Relaxed structures: NaW2O6

In NaW2O6, every Na atom was replaced by Li, Cu, Rb or Ag. Each began in the structure of NaW2O6, and the atoms and the lattice relaxed within its symmetry.

NaW2O6 (Fm-3m), relaxed in PBEsol (VASP):
{"group": "Fm-3m", "cell": {"a": 7.685}, "sites": [["Na", "4b", 0, 0, 0.5], ["O", "24d", 0, 0.25, 0.25], ["W", "8c", 0.25, 0.25, 0.25]]}
